Monoclinic BaZn2SiGeO7 from first principles

BaZn2SiGeO7 was modelled from BaZn2Si2O7 (Cmc21) by replacing 50% of the Si by Ge in an ordered pattern.

r2SCAN: meta-GGA DFT (VASP), gave the structure
HSE06: hybrid DFT (VASP), at the r2SCAN geometry
PBEsol: plane-wave DFT (Quantum ESPRESSO), relaxed for itself

Computing times, on virtual CPUs of a shared Intel Xeon server
Method | k-points | One run
r2SCAN (VASP) | 3×3×3 | not given
r2SCAN (GPAW) | 3×3×3 | 21 min on 8 CPUs
PBEsol (Quantum ESPRESSO) | 3×3×3 | not given
MS2 (VASP) | 3×3×3 | not given
Hartree-Fock (VASP) | 2×2×2 | not given
HSE06 (VASP) | 2×2×2 | not given
One run is the wall time to compute the 24-atom cell from scratch, at fixed geometry with those k-points, plus any analysis of its bands, orbitals and charges, which differs between methods.

Property | r2SCAN | HSE06 | PBEsol
Band gap (eV) | 3.58 | 4.86 | 3.01
Formation energy (eV/atom) | −2.403 | n/a | −2.221
Volume per atom (Å³) | 14.61 | n/a | 14.55
Harmonic-mean electron mass (m_e) | 0.406 | n/a | n/a

In r2SCAN the gap is indirect; the valence edge is mainly O p and Zn d; the conduction edge is mainly O s and Zn s. Hartree-Fock typically makes a semiconductor's gap 5.9 eV too wide. Hartree-Fock in the program VASP disagrees on the band gap, giving 13.40 eV. TASK in the program GPAW has no result, as it didn't converge within the allowed steps. The force field rigid-ion Morse has no result, as it relaxes the crystal to another structure.

At 0 K, the machine-learned potential MACE-MPA-0 finds no imaginary vibration in a supercell of 48 atoms.

The crystal is monoclinic, P21/m (No. 11), with a = 7.630 Å, b = 6.664 Å, c = 7.737 Å, β = 116.9°. Its sites are O 2e (0.395, 1/4, 0.382), 4f (0.324, 0.046, 0.062), 4f (0.053, 0.027, 0.316), 2e (0.660, 1/4, 0.259), 2e (0.285, 1/4, 0.671); Si 2e (0.420, 1/4, 0.177); Ge 2e (0.174, 1/4, 0.414); Zn 4f (0.230, 0.004, 0.785); Ba 2e (0.277, 3/4, 0.266).